Relaxed structures: Mg5Zn2O7

The amount of Li in Mg5Zn2O7 was varied, by putting it in place of one Mg atom (site 2 of 3) in cells of 42 and 14 atoms. In each cell the atoms and the lattice relaxed.

Li substituting for Mg (site 2 of 3) in Mg5Zn2O7 (R-3m), 6.67% Li, spin-polarized, relaxed in PBEsol (VASP):
42
Lattice="-4.4823 -2.5878 -0.0001 -4.4825 2.5882 0 1.4939 0.8625 -17.052" pbc="T T T"
O -1.494 -0.863 -15.877
O -2.989 1.725 -15.877
O -4.483 -0.863 -15.843
Zn -5.963 -0.008 -14.569
Zn -3.003 -0.008 -14.571
Zn -0.001 0.016 -14.569
O -7.423 0.836 -13.416
O -1.542 0.835 -13.416
O -4.483 0.918 -13.416
Li -4.482 -0.863 -12.072
Mg -1.495 -0.863 -12.127
Mg -2.988 1.725 -12.127
O -6.007 0.018 -10.941
O -2.958 0.018 -10.94
O -4.483 2.553 -10.941
Mg -3.004 -1.717 -9.765
Mg -4.483 0.845 -9.765
Mg -1.479 0.872 -9.765
O -4.483 -0.863 -8.525
O -1.494 -0.863 -8.515
O -2.989 1.725 -8.515
Mg -5.979 0.002 -7.332
Mg -2.986 0.002 -7.333
Mg -4.483 2.585 -7.332
O -2.99 -1.725 -6.093
O -4.483 0.861 -6.093
O -1.493 0.863 -6.093
Mg -4.483 -0.863 -4.903
Mg -1.494 -0.862 -4.902
Mg -2.988 1.725 -4.902
O -5.977 0.001 -3.694
O -2.989 0 -3.694
O -4.482 2.588 -3.694
Zn -2.988 -1.725 -2.451
Zn -4.482 0.863 -2.451
Zn -1.494 0.863 -2.452
O -4.485 -0.864 -1.183
O -1.494 -0.858 -1.183
O -2.984 1.724 -1.183
Mg -5.977 0.005 0.001
Mg -2.992 -0.002 0.001
Mg -4.479 2.586 0.001

Li substituting for Mg (site 2 of 3) in Mg5Zn2O7 (R-3m), 20% Li, spin-polarized, relaxed in PBEsol (VASP):
14
Lattice="1.4923 2.5848 0 -2.9847 0 0 1.4923 -0.8616 17.0423" pbc="T T T"
Mg 0 0 0.007
O -1.492 0.862 1.183
Zn 0 1.723 2.514
O 0 0 3.56
Li -1.492 0.862 4.96
O 0 1.723 6.146
Mg 0 0 7.263
O 1.492 0.862 8.534
Mg 0 1.723 9.709
O 0 0 10.952
Mg 1.492 0.862 12.142
O 0 1.723 13.351
Zn 0 0 14.594
O 1.492 0.862 15.861
